Relaxed structures: MoSi3C4

Shear strain was applied to MoSi3C4 between [11-20] and [1-100]. The strain is the decrease of the right angle between them, in hundredths of a radian. Indices refer to the conventional cell of the ordered crystal (P3m1). Only the atoms relaxed in the strained cells.

MoSi3C4 (P3m1), +1.5% shear strain between [11-20] and [1-100], relaxed in PBEsol:
8
Lattice="1.5639 2.6856 0 1.5238 -2.6625 0 0 0 -10.5887" pbc="T T T"
Mo 3.044 0.01 -8.67
C 1.521 -0.889 -7.728
Si 1.564 -0.874 -5.826
C 0.02 0.006 -5.211
Si 0.008 0.004 -3.3
C 1.549 0.907 -2.699
Si 1.549 0.904 -0.78
C 0.007 0.001 -0.178

MoSi3C4 (P3m1), +3% shear strain between [11-20] and [1-100], relaxed in PBEsol:
8
Lattice="1.584 2.6972 0 1.5038 -2.6509 0 0 0 -10.5887" pbc="T T T"
Mo 3.022 0.026 -8.671
C 1.514 -0.884 -7.727
Si 1.575 -0.859 -5.826
C 0.031 0.01 -5.21
Si 0.01 0.007 -3.3
C 1.549 0.921 -2.699
Si 1.551 0.917 -0.78
C 0.011 0.001 -0.179

MoSi3C4 (P3m1), +4.5% shear strain between [11-20] and [1-100], relaxed in PBEsol:
8
Lattice="1.604 2.7088 0 1.4837 -2.6393 0 0 0 -10.5887" pbc="T T T"
Mo 3.002 0.041 -8.673
C 1.508 -0.879 -7.726
Si 1.585 -0.844 -5.826
C 0.04 0.013 -5.209
Si 0.011 0.01 -3.301
C 1.548 0.936 -2.698
Si 1.554 0.929 -0.78
C 0.016 0.001 -0.178
